Relaxed structures: Ag8As

Films of Ag8As with (100) faces were cut to different thicknesses. Each has the bulk's composition, and bare surfaces. The in-plane lattice was held at the bulk's, and all atoms relaxed.

Ag8As (I4/mmm), relaxed in PBEsol:
{"group": "I4/mmm", "cell": {"a": 8.664, "c": 4.034}, "sites": [["Ag", "8h", 0.1672, 0.1672, 0.5], ["Ag", "8i", 0, 0.3341, 0], ["As", "2a", 0, 0, 0]]}

The (100) surface of Ag8As (I4/mmm), 4.3 Å film, relaxed in r2SCAN:
9
Lattice="4.0915 0 0 0 8.7652 0 0 0 15.8966" pbc="T T F"
Ag 0 0 6.549
Ag 0 2.894 6.575
Ag 0 5.871 6.575
Ag 2.046 1.422 7.948
As 2.046 4.383 7.948
Ag 2.046 7.343 7.948
Ag 0 0 9.348
Ag 0 2.894 9.321
Ag 0 5.871 9.321

The (100) surface of Ag8As (I4/mmm), 4.3 Å film, relaxed in PBEsol:
9
Lattice="4.034 0 0 0 8.6636 0 0 0 15.8966" pbc="T T F"
Ag 0 0 6.567
Ag 0 2.868 6.585
Ag 0 5.796 6.585
Ag 2.017 1.415 7.948
As 2.017 4.332 7.948
Ag 2.017 7.248 7.948
Ag 0 0 9.33
Ag 0 2.868 9.312
Ag 0 5.796 9.312

The (100) surface of Ag8As (I4/mmm), 8.7 Å film, relaxed in r2SCAN:
18
Lattice="4.0915 0 0 0 8.7652 0 0 0 20.2285" pbc="T T F"
Ag 0 0 6.565
Ag 0 2.87 6.552
Ag 0 5.895 6.552
As 2.046 4.383 7.344
Ag 2.046 1.455 7.917
Ag 2.046 7.311 7.917
Ag 0 0 9.417
Ag 0 2.94 9.424
Ag 0 5.825 9.424
Ag 2.046 1.443 10.805
Ag 2.046 4.383 10.812
Ag 2.046 7.323 10.805
Ag 0 2.928 12.311
Ag 0 5.837 12.311
As 0 0 12.884
Ag 2.046 1.512 13.676
Ag 2.046 4.383 13.663
Ag 2.046 7.253 13.676

The (100) surface of Ag8As (I4/mmm), 8.7 Å film, relaxed in PBEsol:
18
Lattice="4.034 0 0 0 8.6636 0 0 0 20.2285" pbc="T T F"
Ag 0 0 6.612
Ag 0 2.848 6.6
Ag 0 5.815 6.6
As 2.017 4.332 7.496
Ag 2.017 1.437 7.942
Ag 2.017 7.226 7.942
Ag 0 0 9.439
Ag 0 2.904 9.424
Ag 0 5.76 9.424
Ag 2.017 1.428 10.805
Ag 2.017 4.332 10.789
Ag 2.017 7.235 10.805
Ag 0 2.895 12.286
Ag 0 5.769 12.286
As 0 0 12.733
Ag 2.017 1.484 13.628
Ag 2.017 4.332 13.616
Ag 2.017 7.18 13.628

The (100) surface of Ag8As (I4/mmm), 13.0 Å film, relaxed in r2SCAN:
27
Lattice="4.0915 0 0 0 8.7652 0 0 0 24.5603" pbc="T T F"
Ag 0 2.881 6.544
Ag 0 5.884 6.544
Ag 0 0 6.575
As 2.046 4.383 7.399
Ag 2.046 1.459 7.898
Ag 2.046 7.306 7.898
Ag 0 0 9.386
Ag 0 2.941 9.403
Ag 0 5.824 9.403
Ag 2.046 1.474 10.823
Ag 2.046 4.383 10.805
Ag 2.046 7.292 10.823
As 0 0 12.28
Ag 0 2.944 12.28
Ag 0 5.821 12.28
Ag 2.046 1.474 13.737
Ag 2.046 7.292 13.737
Ag 2.046 4.383 13.755
Ag 0 0 15.174
Ag 0 2.941 15.158
Ag 0 5.824 15.158
Ag 2.046 1.459 16.663
Ag 2.046 7.306 16.663
As 2.046 4.383 17.161
Ag 0 0 17.985
Ag 0 2.881 18.016
Ag 0 5.884 18.016

The (100) surface of Ag8As (I4/mmm), 13.0 Å film, relaxed in PBEsol:
27
Lattice="4.034 0 0 0 8.6636 0 0 0 24.5603" pbc="T T F"
Ag 0 0 6.622
Ag 0 2.862 6.615
Ag 0 5.801 6.615
As 2.017 4.332 7.592
Ag 2.017 1.438 7.942
Ag 2.017 7.225 7.942
Ag 0 0 9.415
Ag 0 2.904 9.431
Ag 0 5.76 9.431
Ag 2.017 1.45 10.839
Ag 2.017 4.332 10.819
Ag 2.017 7.213 10.839
As 0 0 12.28
Ag 0 2.904 12.28
Ag 0 5.759 12.28
Ag 2.017 1.45 13.721
Ag 2.017 4.332 13.741
Ag 2.017 7.213 13.721
Ag 0 0 15.145
Ag 0 2.904 15.129
Ag 0 5.76 15.129
Ag 2.017 1.438 16.618
Ag 2.017 7.225 16.618
As 2.017 4.332 16.968
Ag 0 0 17.939
Ag 0 2.862 17.945
Ag 0 5.801 17.945

The (100) surface of Ag8As (I4/mmm), 17.3 Å film, relaxed in r2SCAN:
36
Lattice="4.0915 0 0 0 8.7652 0 0 0 28.8922" pbc="T T F"
Ag 0 0 6.53
Ag 0 2.884 6.512
Ag 0 5.881 6.512
As 2.046 4.383 7.416
Ag 2.046 1.447 7.866
Ag 2.046 7.318 7.866
Ag 0 0 9.364
Ag 0 2.931 9.361
Ag 0 5.834 9.361
Ag 2.046 1.459 10.782
Ag 2.046 4.383 10.765
Ag 2.046 7.307 10.782
Ag 0 2.926 12.229
Ag 0 5.839 12.229
As 0 0 12.401
Ag 2.046 1.477 13.726
Ag 2.046 4.383 13.668
Ag 2.046 7.288 13.726
Ag 0 0 15.224
Ag 0 2.905 15.166
Ag 0 5.86 15.166
As 2.046 4.383 16.491
Ag 2.046 1.456 16.663
Ag 2.046 7.309 16.663
Ag 0 0 18.127
Ag 0 2.924 18.11
Ag 0 5.841 18.11
Ag 2.046 1.451 19.531
Ag 2.046 4.383 19.528
Ag 2.046 7.314 19.531
Ag 0 2.935 21.026
Ag 0 5.83 21.026
As 0 0 21.477
Ag 2.046 1.499 22.38
Ag 2.046 4.383 22.362
Ag 2.046 7.266 22.38

The (100) surface of Ag8As (I4/mmm), 17.3 Å film, relaxed in PBEsol:
36
Lattice="4.034 0 0 0 8.6636 0 0 0 28.8922" pbc="T T F"
Ag 0 0 6.628
Ag 0 2.862 6.618
Ag 0 5.802 6.618
As 2.017 4.332 7.617
Ag 2.017 1.432 7.949
Ag 2.017 7.232 7.949
Ag 0 0 9.43
Ag 0 2.896 9.429
Ag 0 5.767 9.429
Ag 2.017 1.44 10.838
Ag 2.017 4.332 10.806
Ag 2.017 7.223 10.838
Ag 0 2.895 12.265
Ag 0 5.769 12.265
As 0 0 12.393
Ag 2.017 1.457 13.731
Ag 2.017 4.332 13.691
Ag 2.017 7.207 13.731
Ag 0 0 15.201
Ag 0 2.875 15.161
Ag 0 5.789 15.161
As 2.017 4.332 16.499
Ag 2.017 1.437 16.627
Ag 2.017 7.226 16.627
Ag 0 0 18.087
Ag 0 2.892 18.054
Ag 0 5.772 18.054
Ag 2.017 1.435 19.463
Ag 2.017 4.332 19.462
Ag 2.017 7.228 19.463
Ag 0 2.9 20.943
Ag 0 5.764 20.943
As 0 0 21.275
Ag 2.017 1.47 22.274
Ag 2.017 4.332 22.264
Ag 2.017 7.194 22.274
